Relaxed structures: In5NP2As2

Films of In5NP2As2 with (11-20) faces were cut to different thicknesses. Each has the bulk's composition, and bare surfaces. Indices refer to the conventional cell of the ordered crystal (R3m). The in-plane lattice was held at the bulk's, and all atoms relaxed.

The (11-20) surface of In5NP2As2 (R3m), 4.2 Å film, relaxed in PBE (VASP):
20
Lattice="17.2 -0.003 0 -1.0036 7.1306 0 0 0 15.0778" pbc="T T F"
As 7.203 4.608 6.038
As 0.123 5.555 6.037
P 4.176 1.497 6.199
P 11.346 0.518 6.29
In 9.505 5.385 7.118
In 6.406 2.319 7.15
In 2.385 6.386 7.167
In 13.606 1.065 7.332
N 14.373 3.022 7.318
In 16.41 3.5 7.443
In 15.908 7.066 7.634
In 13.104 4.63 7.746
N 13.871 6.587 7.76
In 2.886 2.82 7.911
In 5.904 5.884 7.928
In 10.007 1.819 7.96
P 10.844 4.083 8.788
P 3.674 5.062 8.879
As 7.705 1.043 9.04
As 0.625 1.99 9.041

The (11-20) surface of In5NP2As2 (R3m), 6.2 Å film, relaxed in PBE (VASP):
30
Lattice="17.2 -0.003 0 -1.0036 7.1306 0 0 0 17.1556" pbc="T T F"
As 7.092 4.756 6.099
As -0.286 6.064 6.11
P 3.994 1.759 6.222
P 11.401 0.471 6.251
In 6.429 2.279 6.728
In 16.286 3.607 6.797
In 9.608 5.243 6.782
In 2.251 6.514 6.793
N 14.272 3.004 6.891
In 13.79 0.925 7.04
As 7.824 0.965 8.578
In 10.497 1.324 8.578
As 0.555 2.265 8.578
In 3.207 2.607 8.578
P 10.881 3.893 8.578
In 13.448 4.247 8.578
P 3.593 5.183 8.578
In 6.209 5.493 8.578
N 13.744 6.637 8.578
In 15.964 6.836 8.578
In 13.79 0.925 10.116
N 14.272 3.004 10.265
In 6.429 2.279 10.428
In 16.286 3.607 10.359
In 9.608 5.243 10.374
In 2.251 6.514 10.363
P 11.401 0.471 10.904
P 3.994 1.759 10.934
As -0.286 6.064 11.046
As 7.092 4.756 11.057

The (11-20) surface of In5NP2As2 (R3m), 8.3 Å film, relaxed in PBE (VASP):
40
Lattice="17.2 -0.003 0 -1.0036 7.1306 0 0 0 19.2334" pbc="T T F"
As 7.174 4.737 5.966
As -0.296 6.003 6.008
P 11.416 0.508 6.25
P 3.941 1.765 6.187
In 6.355 2.352 6.783
In 9.613 5.306 6.887
In 2.181 6.544 6.864
In 16.3 3.63 6.965
N 14.301 2.985 7.162
In 13.705 0.926 7.306
In 6.147 5.61 8.292
In 10.338 1.453 8.401
In 15.912 6.884 8.379
In 3.129 2.679 8.462
As 7.705 1.051 8.63
In 13.447 4.296 8.642
P 3.594 5.222 8.551
As 0.5 2.269 8.695
P 10.865 3.966 8.655
N 13.734 6.652 8.651
As -0.002 5.834 10.538
P 11.366 0.401 10.579
In 13.949 0.73 10.591
N 14.236 3.086 10.582
As 7.203 4.616 10.604
P 4.096 1.657 10.682
In 9.836 5.018 10.832
In 2.628 6.244 10.771
In 6.649 2.045 10.942
In 16.414 3.319 10.854
In 13.203 4.491 11.927
N 13.799 6.55 12.071
In 16.802 0.065 12.268
In 10.115 1.741 12.347
In 2.683 2.979 12.369
In 5.853 5.917 12.45
P 10.914 4.074 12.984
P 3.44 5.331 13.046
As 0.206 2.438 13.225
As 7.676 1.172 13.267
